Dy2Mn12P7 (P-6)

The starting structure is Materials Project mp-1190617.

VASP relaxed the atoms and the lattice in PBE, with PBE PAW potentials (P, Mn_pv, Dy_3), a 520 eV cutoff, Gaussian smearing of 0.1 eV and 3×3×7 k-points along the computed cell's own vectors. The spins are collinear and spin–orbit coupling is left out, so no moment has an orbital part. An atom's moment is the part within a sphere round it, so the atoms' moments needn't add up to the cell's. In a test, such moments on V to Ni lay typically 0.2 to 0.4 μB from measured ordered moments. In a test, a search of spin orders like the one below ended with antiparallel spins for three in four known antiferromagnets, and with parallel ones for seven in eight ferromagnets.

Computing times, on virtual CPUs of a shared Intel Xeon server
Method | k-points | Work | Runs | Total CPU time
PBE (VASP) | 3×3×7 | 1 cell of 21 atoms, relaxed | 4 | 2.7 h
A total includes any relaxation, mostly from another method's geometry, and further runs for band edges, spin states, other properties or references, whose cells and meshes can differ.

The 4f electrons of Dy are frozen in the core, as in Dy³⁺, so no computed moment includes theirs. By Hund's rules the free ion has 10 μB, from spin and orbit together, and a crystal's field can lower that. The PBE formation energy is against the pure elements, each relaxed by the same method, and has no fitted corrections. In a test on known compounds, such values lay typically 0.05 eV per atom from measured enthalpies, and over 0.18 in one case of ten. It doesn't show whether the crystal is stable against other compounds.

The crystal is hexagonal (P-6). Its 21-atom cell in extended XYZ format, in Å:
21
Lattice="9.2781 0 0 -4.639 8.0351 0 0 0 3.5988" pbc="T T T"
P -2.178 5.688 0
P 0.802 3.305 0
P 1.376 7.077 0
P 3.939 4.763 1.799
P 3.183 1.03 1.799
P 6.795 2.242 1.799
P 0 0 0
Mn -0.935 7.646 0
Mn -1.515 3.402 0
Mn 2.45 5.022 0
Mn 4.819 5.821 0
Mn 1.828 1.262 0
Mn 7.271 0.952 0
Mn 6.262 4.513 1.799
Mn 2.239 3.167 1.799
Mn 5.416 0.355 1.799
Mn -3.006 7.2 1.799
Mn -0.094 1.831 1.799
Mn 3.1 7.038 1.799
Dy 4.639 2.678 0
Dy 0 5.357 1.799

Spin moments in μB, without the 4f electrons of Dy, in the same order of atoms:
PBE: −0.06 −0.06 −0.06 −0.04 −0.04 −0.04 −0.02 1.53 1.53 1.53 −0.45 −0.45 −0.45 1.76 1.76 1.76 2.54 2.54 2.54 −0.07 −0.09

Net spin moment of the 21-atom cell, without the 4f electrons of Dy: PBE gives 15.89 μB
Formation energy: PBE gives −0.711 eV/atom
Volume: PBE gives 12.78 Å³ per atom

In PBE the state given has antiparallel spins that don't cancel, and no gap or one of under 0.1 eV. Its spins started with sizes of 4 μB on Mn. The crystal was first relaxed from a start with parallel spins, and two other patterns of signs were then tried at that geometry. The first state is the one given. The nearest other had antiparallel spins that don't cancel, with a net moment of 12.19 μB for this cell, and lay 11 meV per atom of Mn above it. An order that wasn't tried may lie lower. The relaxation kept the symmetry of the atoms and their starting spins. Any distortions of under 0.02 Å were then averaged out.